Tetragonal TaVS5 from first principles

This crystal was built from TaNbO5 (I4mm; itself made from Ta2O5 by substitution) by replacing O by S, then replacing Nb by V.

The geometry is from PBE (VASP, 500 eV cutoff) under symmetry constraints. Values from the machine-learned potential SevenNet-l3i5 follow a separate relaxation.

Computing times, on virtual CPUs of a shared server
Method | k-points | One run
PBE (VASP) | 8×8×8 | 3.9 min on 2 CPUs
SevenNet-l3i5 | n/a | under 1 s on 1 CPU
One run is the wall time to compute the 7-atom cell from scratch, at fixed geometry with those k-points, plus any analysis of its bands, orbitals and charges, which differs between methods.

A machine-learned potential finds that this structure, once disturbed, distorts and gains at least 166 meV per atom. The density of states is a broadened average over interpolated bands, and can be 20% or more from the value at the Fermi level itself. The formation energy's elemental references include the S8 molecule.

The crystal is tetragonal (I4mm). Its primitive cell in JSON:
{"lattice_angstrom": [[-3.1599, 3.1599, 5.5862], [3.1599, -3.1599, 5.5862], [3.1599, 3.1599, -5.5862]], "species": ["S", "S", "S", "S", "S", "V", "Ta"], "fractional": [[0.005, 0.005, 0.0], [0.4931, 0.0028, 0.0], [0.0028, 0.4931, 0.0], [0.0028, 0.0028, 0.5097], [0.4931, 0.4931, 0.4903], [0.2008, 0.2008, 0.0], [0.8025, 0.8025, 0.0]]}

At 0 K, local-orbital LDA in the program SIESTA finds it unstable, with imaginary vibration at the zone centre (down to 61i cm⁻¹).

Formation energy (eV/atom): PBE gives −0.424, SevenNet-l3i5 gives −0.347
Volume per atom (Å³): PBE gives 31.87, SevenNet-l3i5 gives 31.87
Density of states at E_F (states/eV per atom): PBE gives 0.60
Highest phonon at Γ (cm⁻¹): SevenNet-l3i5 gives 486

It has no band gap in PBE, and the states at the Fermi level are mainly V d and S p. Local-orbital LDA in the program SIESTA disagrees on the formation energy, giving −0.546 eV/atom.